Relaxed structures: AgAlSe2

Films of AgAlSe2 with (101) faces were cut to different thicknesses. Each has the bulk's composition, and bare surfaces. Indices refer to the conventional cell of the ordered crystal (P42/m). The in-plane lattice was held at the bulk's, and all atoms relaxed.

The (101) surface of AgAlSe2 (P42/m), 4.3 Å film, relaxed in HSE06:
8
Lattice="8.9685 0 0 0 6.5218 0 0 0 15.7566" pbc="T T F"
Se 1.427 5.118 6.374
Se 5.463 5.349 6.801
Al 3.229 6.097 7.216
Ag 0.034 0 7.878
Ag 4.519 3.261 7.878
Al 5.808 0.425 8.541
Se 3.574 1.173 8.956
Se 7.61 1.404 9.382

The (101) surface of AgAlSe2 (P42/m), 4.3 Å film, relaxed in PBEsol:
8
Lattice="8.6072 0 0 0 6.0628 0 0 0 15.7566" pbc="T T F"
Se 1.274 4.381 6.602
Se 5.296 5.004 6.669
Al 3.039 5.558 7.305
Ag 0.033 0 7.878
Ag 4.337 3.031 7.878
Al 5.634 0.504 8.451
Se 3.377 1.059 9.087
Se 7.399 1.682 9.155

The (101) surface of AgAlSe2 (P42/m), 4.3 Å film, relaxed in r2SCAN:
8
Lattice="8.758 0 0 0 6.2655 0 0 0 15.7566" pbc="T T F"
Se 1.361 4.593 6.615
Se 5.383 5.176 6.721
Al 3.13 5.757 7.292
Ag 0.034 0 7.878
Ag 4.413 3.133 7.878
Al 5.695 0.508 8.464
Se 3.442 1.09 9.036
Se 7.464 1.673 9.142

The (101) surface of AgAlSe2 (P42/m), 8.6 Å film, relaxed in HSE06:
16
Lattice="8.9685 0 0 0 6.5218 0 0 0 20.0602" pbc="T T F"
Se 1.674 4.907 6.216
Se 5.546 5.085 6.978
Al 3.431 6.045 7.115
Ag 3.412 3.289 7.465
Ag 0.172 6.177 7.763
Se 3.573 1.128 8.813
Al 5.727 6.476 8.925
Se 7.713 1.275 9.06
Se 5.843 5.247 11
Al 7.829 0.046 11.136
Se 1.014 5.394 11.247
Ag 4.415 0.344 12.297
Ag 1.175 3.233 12.595
Al 1.156 0.476 12.946
Se 8.009 1.437 13.083
Se 2.913 1.615 13.845

The (101) surface of AgAlSe2 (P42/m), 8.6 Å film, relaxed in PBEsol:
16
Lattice="8.6072 0 0 0 6.0628 0 0 0 20.0602" pbc="T T F"
Se 1.4 4.648 6.261
Se 5.257 4.983 6.848
Al 3.109 5.886 7.169
Ag 3.272 3.227 7.525
Ag 0.079 5.907 7.907
Al 5.453 0.072 8.947
Se 3.286 1.239 9.048
Se 7.382 1.465 9.249
Se 5.628 4.597 10.811
Se 1.116 4.824 11.012
Al 7.557 5.991 11.113
Ag 4.324 0.156 12.154
Ag 1.131 2.836 12.535
Al 1.293 0.177 12.891
Se 7.753 1.079 13.213
Se 3.002 1.415 13.799

The (101) surface of AgAlSe2 (P42/m), 8.6 Å film, relaxed in r2SCAN:
16
Lattice="8.758 0 0 0 6.2655 0 0 0 20.0602" pbc="T T F"
Se 1.523 4.816 6.165
Se 5.408 4.998 6.909
Al 3.283 5.921 7.125
Ag 3.16 3.214 7.47
Ag 0.108 6.056 7.801
Al 5.581 0.01 8.925
Se 3.402 1.157 8.928
Se 7.512 1.397 9.172
Se 5.725 4.869 10.888
Se 1.077 5.108 11.133
Al 7.656 6.256 11.135
Ag 4.371 0.209 12.26
Ag 1.319 3.052 12.59
Al 1.196 0.344 12.935
Se 7.83 1.268 13.151
Se 2.957 1.45 13.895

The (101) surface of AgAlSe2 (P42/m), 12.9 Å film, relaxed in HSE06:
24
Lattice="8.9685 0 0 0 6.5218 0 0 0 24.3637" pbc="T T F"
Se 1.852 4.938 6.166
Se 5.743 5.191 6.772
Al 3.616 6.115 6.992
Ag 3.691 3.359 7.375
Ag 0.379 6.232 7.722
Se 3.787 1.176 8.71
Al 5.929 6.504 8.775
Se 7.899 1.317 9.019
Se 6.057 5.119 10.745
Al 8.004 6.506 11.03
Se 1.128 5.322 11.249
Ag 4.553 0 12.182
Ag 0.069 3.261 12.182
Se 7.978 1.2 13.114
Al 1.102 0.016 13.334
Se 3.048 1.403 13.618
Se 1.206 5.205 15.345
Al 3.177 0.018 15.589
Se 5.319 5.345 15.653
Ag 8.727 0.29 16.642
Ag 5.414 3.162 16.988
Al 5.49 0.406 17.372
Se 3.363 1.33 17.592
Se 7.253 1.584 18.198

The (101) surface of AgAlSe2 (P42/m), 12.9 Å film, relaxed in PBEsol:
24
Lattice="8.6072 0 0 0 6.0628 0 0 0 24.3637" pbc="T T F"
Se 1.394 4.617 6.288
Se 5.258 4.967 6.83
Al 3.109 5.86 7.174
Ag 3.287 3.206 7.541
Ag 0.076 5.919 7.904
Al 5.47 0.065 8.923
Se 3.295 1.208 9.055
Se 7.367 1.511 9.2
Se 5.733 4.572 10.761
Al 7.606 0.005 11.082
Se 1.159 4.969 11.117
Ag 4.369 0 12.182
Ag 0.066 3.031 12.182
Se 7.58 1.094 13.247
Al 1.133 6.058 13.282
Se 3.006 1.491 13.603
Se 1.372 4.552 15.164
Se 5.444 4.855 15.308
Al 3.269 5.998 15.441
Ag 0.056 0.144 16.46
Ag 5.452 2.857 16.822
Al 5.63 0.202 17.189
Se 3.481 1.096 17.534
Se 7.345 1.446 18.076

The (101) surface of AgAlSe2 (P42/m), 12.9 Å film, relaxed in r2SCAN:
24
Lattice="8.758 0 0 0 6.2655 0 0 0 24.3637" pbc="T T F"
Se 1.599 4.805 6.188
Se 5.493 5.066 6.807
Al 3.356 5.959 7.083
Ag 3.373 3.263 7.464
Ag 0.201 6.092 7.802
Al 5.674 0.03 8.857
Se 3.499 1.172 8.903
Se 7.582 1.45 9.138
Se 5.882 4.804 10.747
Al 7.774 6.264 11.061
Se 1.152 5.137 11.165
Ag 4.446 0 12.182
Ag 0.067 3.133 12.182
Se 7.74 1.128 13.198
Al 1.119 0.001 13.302
Se 3.01 1.462 13.617
Se 1.31 4.815 15.226
Se 5.393 5.093 15.461
Al 3.218 6.236 15.506
Ag 8.691 0.174 16.562
Ag 5.519 3.002 16.899
Al 5.536 0.306 17.281
Se 3.399 1.2 17.556
Se 7.293 1.461 18.175

The (101) surface of AgAlSe2 (P42/m), 17.2 Å film, relaxed in HSE06:
32
Lattice="8.9685 0 0 0 6.5218 0 0 0 28.6673" pbc="T T F"
Se 1.975 4.9 6.094
Se 5.863 5.144 6.712
Al 3.738 6.071 6.931
Ag 3.801 3.316 7.311
Ag 0.496 6.205 7.633
Se 3.909 1.134 8.648
Al 6.059 6.473 8.702
Se 8.019 1.305 8.916
Se 6.22 5.104 10.682
Al 8.164 6.502 10.929
Se 1.294 5.321 11.108
Ag 4.732 0.009 12.11
Ag 0.25 3.259 12.071
Se 8.169 1.194 13.014
Al 1.287 0.001 13.199
Se 3.212 1.417 13.524
Se 1.444 5.105 15.143
Al 3.369 6.521 15.468
Se 5.456 5.328 15.653
Ag 4.406 3.262 16.596
Ag 8.892 6.513 16.557
Se 3.362 1.201 17.559
Al 5.461 0.02 17.738
Se 7.405 1.418 17.985
Se 5.605 5.217 19.752
Al 7.566 0.048 19.965
Se 0.747 5.388 20.019
Ag 4.16 0.317 21.034
Ag 0.855 3.206 21.356
Al 0.918 0.45 21.737
Se 7.761 1.378 21.955
Se 2.681 1.622 22.573

The (101) surface of AgAlSe2 (P42/m), 17.2 Å film, relaxed in PBEsol:
32
Lattice="8.6072 0 0 0 6.0628 0 0 0 28.6673" pbc="T T F"
Se 1.391 4.639 6.287
Se 5.253 4.989 6.829
Al 3.105 5.884 7.174
Ag 3.284 3.228 7.54
Ag 0.074 5.938 7.906
Al 5.467 0.081 8.924
Se 3.294 1.231 9.056
Se 7.365 1.525 9.211
Se 5.727 4.58 10.756
Al 7.604 0.005 11.083
Se 1.154 4.961 11.097
Ag 4.366 0.027 12.159
Ag 0.074 3.023 12.181
Se 7.592 1.081 13.254
Al 1.149 6.059 13.257
Se 2.997 1.534 13.561
Se 1.471 4.529 15.107
Al 3.319 0.004 15.41
Se 5.483 4.982 15.413
Ag 4.394 3.04 16.486
Ag 0.102 6.036 16.508
Se 3.314 1.101 17.57
Al 5.472 6.058 17.585
Se 7.349 1.483 17.912
Se 5.71 4.538 19.456
Se 1.174 4.832 19.611
Al 7.609 5.981 19.743
Ag 4.395 0.125 20.761
Ag 1.185 2.834 21.127
Al 1.363 0.179 21.493
Se 7.823 1.074 21.839
Se 3.077 1.424 22.38

The (101) surface of AgAlSe2 (P42/m), 17.2 Å film, relaxed in r2SCAN:
32
Lattice="8.758 0 0 0 6.2655 0 0 0 28.6673" pbc="T T F"
Se 1.66 4.81 6.139
Se 5.556 5.048 6.779
Al 3.425 5.944 7.049
Ag 3.369 3.241 7.423
Ag 0.265 6.092 7.761
Al 5.742 0.023 8.818
Se 3.562 1.162 8.866
Se 7.645 1.449 9.099
Se 5.952 4.803 10.714
Al 7.846 6.26 11.019
Se 1.224 5.129 11.099
Ag 4.531 0.019 12.144
Ag 0.145 3.127 12.138
Se 7.829 1.114 13.161
Al 1.21 6.261 13.233
Se 3.078 1.494 13.551
Se 1.469 4.772 15.116
Al 3.337 0.004 15.434
Se 5.476 5.152 15.507
Ag 4.401 3.139 16.529
Ag 0.015 6.247 16.524
Al 5.459 0.006 17.648
Se 3.323 1.136 17.568
Se 7.353 1.462 17.954
Se 5.659 4.816 19.569
Se 0.985 5.104 19.801
Al 7.563 6.243 19.849
Ag 4.282 0.174 20.906
Ag 1.177 3.025 21.244
Al 1.122 0.321 21.618
Se 7.749 1.218 21.889
Se 2.887 1.455 22.528
